Relaxed structures: YAl3

In YAl3, every Y atom was replaced by Sc or La. Each began in the structure of YAl3, and the atoms and the lattice relaxed within its symmetry.

YAl3 (R-3m), relaxed in r2SCAN (our DFT code):
{"group": "R-3m", "cell": {"a": 6.205, "c": 20.953}, "sites": [["Al", "9e", 0, 0.5, 0], ["Al", "18h", 0.0438, 0.5219, 0.2233], ["Y", "3a", 0, 0, 0], ["Y", "6c", 0, 0, 0.2172]]}

YAl3 (R-3m), relaxed in PBEsol (our DFT code):
{"group": "R-3m", "cell": {"a": 6.123, "c": 21.05}, "sites": [["Al", "9e", 0, 0.5, 0], ["Al", "18h", 0.0365, 0.5182, 0.2231], ["Y", "3a", 0, 0, 0], ["Y", "6c", 0, 0, 0.2185]]}

YAl3 (R-3m), relaxed in LDA (Quantum ESPRESSO):
{"group": "R-3m", "cell": {"a": 6.069, "c": 20.843}, "sites": [["Al", "9e", 0, 0.5, 0], ["Al", "18h", 0.0365, 0.5183, 0.2231], ["Y", "3a", 0, 0, 0], ["Y", "6c", 0, 0, 0.2184]]}

YAl3 (R-3m), relaxed in MS-B86bl (VASP):
{"group": "R-3m", "cell": {"a": 6.213, "c": 21.139}, "sites": [["Al", "9e", 0, 0.5, 0], ["Al", "18h", 0.0409, 0.5204, 0.2233], ["Y", "3a", 0, 0, 0], ["Y", "6c", 0, 0, 0.2178]]}

ScAl3 (R-3m), relaxed in r2SCAN (our DFT code):
{"group": "R-3m", "cell": {"a": 5.838, "c": 20.889}, "sites": [["Al", "9e", 0, 0.5, 0], ["Al", "18h", 0.0178, 0.5089, 0.2221], ["Sc", "3a", 0, 0, 0], ["Sc", "6c", 0, 0, 0.2221]]}

ScAl3 (R-3m), relaxed in PBEsol (our DFT code):
{"group": "R-3m", "cell": {"a": 5.809, "c": 20.878}, "sites": [["Al", "9e", 0, 0.5, 0], ["Al", "18h", 0.0145, 0.5073, 0.2222], ["Sc", "3a", 0, 0, 0], ["Sc", "6c", 0, 0, 0.2225]]}

ScAl3 (R-3m), relaxed in LDA (Quantum ESPRESSO):
{"group": "R-3m", "cell": {"a": 5.747, "c": 20.668}, "sites": [["Al", "9e", 0, 0.5, 0], ["Al", "18h", 0.0139, 0.5069, 0.2222], ["Sc", "3a", 0, 0, 0], ["Sc", "6c", 0, 0, 0.2226]]}

ScAl3 (R-3m), relaxed in MS-B86bl (VASP):
{"group": "R-3m", "cell": {"a": 5.884, "c": 21.057}, "sites": [["Al", "9e", 0, 0.5, 0], ["Al", "18h", 0.0176, 0.5088, 0.2222], ["Sc", "3a", 0, 0, 0], ["Sc", "6c", 0, 0, 0.2222]]}

LaAl3 (R-3m), relaxed in r2SCAN (our DFT code):
{"group": "R-3m", "cell": {"a": 6.633, "c": 21.034}, "sites": [["Al", "9e", 0, 0.5, 0], ["Al", "18h", 0.0657, 0.5328, 0.2251], ["La", "3a", 0, 0, 0], ["La", "6c", 0, 0, 0.2128]]}

LaAl3 (R-3m), relaxed in PBEsol (our DFT code):
{"group": "R-3m", "cell": {"a": 6.497, "c": 21.174}, "sites": [["Al", "9e", 0, 0.5, 0], ["Al", "18h", 0.0564, 0.5282, 0.2246], ["La", "3a", 0, 0, 0], ["La", "6c", 0, 0, 0.2145]]}

ScAl3 (R-3m), held on the lattice of YAl3, relaxed in r2SCAN (our DFT code):
{"group": "R-3m", "cell": {"a": 6.205, "c": 20.953}, "sites": [["Al", "9e", 0, 0.5, 0], ["Al", "18h", 0.0323, 0.5161, 0.2227], ["Sc", "3a", 0, 0, 0], ["Sc", "6c", 0, 0, 0.2193]]}

ScAl3 (R-3m), held on the lattice of YAl3, relaxed in PBEsol (our DFT code):
{"group": "R-3m", "cell": {"a": 6.123, "c": 21.05}, "sites": [["Al", "9e", 0, 0.5, 0], ["Al", "18h", 0.0241, 0.5121, 0.2224], ["Sc", "3a", 0, 0, 0], ["Sc", "6c", 0, 0, 0.2209]]}

ScAl3 (R-3m), held on the lattice of YAl3, relaxed in MS-B86bl (VASP):
{"group": "R-3m", "cell": {"a": 6.213, "c": 21.139}, "sites": [["Al", "9e", 0, 0.5, 0], ["Al", "18h", 0.0294, 0.5147, 0.2227], ["Sc", "3a", 0, 0, 0], ["Sc", "6c", 0, 0, 0.2199]]}
